Relaxed structures: BaGa2As2

In BaGa2As2, every Ba atom was replaced by Ca or Sr. Each began in the structure of BaGa2As2, and the atoms and the lattice relaxed within its symmetry.

BaGa2As2 (P21/c), relaxed in PBEsol (VASP):
{"group": "P2_1/c", "cell": {"a": 7.446, "b": 9.862, "c": 7.623, "beta": 115.53}, "sites": [["As", "4e", 0.2141, 0.11, 0.5317], ["As", "4e", 0.2685, 0.6833, 0.4524], ["Ba", "4e", 0.4108, 0.0998, 0.2175], ["Ga", "4e", 0.0549, 0.7103, 0.6293], ["Ga", "4e", 0.0635, 0.0125, 0.7422]]}

CaGa2As2 (P21/c), relaxed in PBEsol (VASP):
{"group": "P2_1/c", "cell": {"a": 7.043, "b": 9.582, "c": 7.305, "beta": 116.32}, "sites": [["As", "4e", 0.2433, 0.1108, 0.5318], ["As", "4e", 0.2982, 0.6788, 0.478], ["Ca", "4e", 0.4175, 0.1054, 0.2156], ["Ga", "4e", 0.0579, 0.7111, 0.6405], ["Ga", "4e", 0.0741, 0.0116, 0.7408]]}

CaGa2As2 (P21/c), held on the lattice of BaGa2As2, relaxed in PBEsol (VASP):
{"group": "P2_1/c", "cell": {"a": 7.448, "b": 9.865, "c": 7.624, "beta": 115.54}, "sites": [["As", "4e", 0.2306, 0.1111, 0.5265], ["As", "4e", 0.2775, 0.6641, 0.4715], ["Ca", "4e", 0.4537, 0.1224, 0.2361], ["Ga", "4e", 0.0584, 0.7146, 0.6465], ["Ga", "4e", 0.0637, 0.019, 0.7326]]}
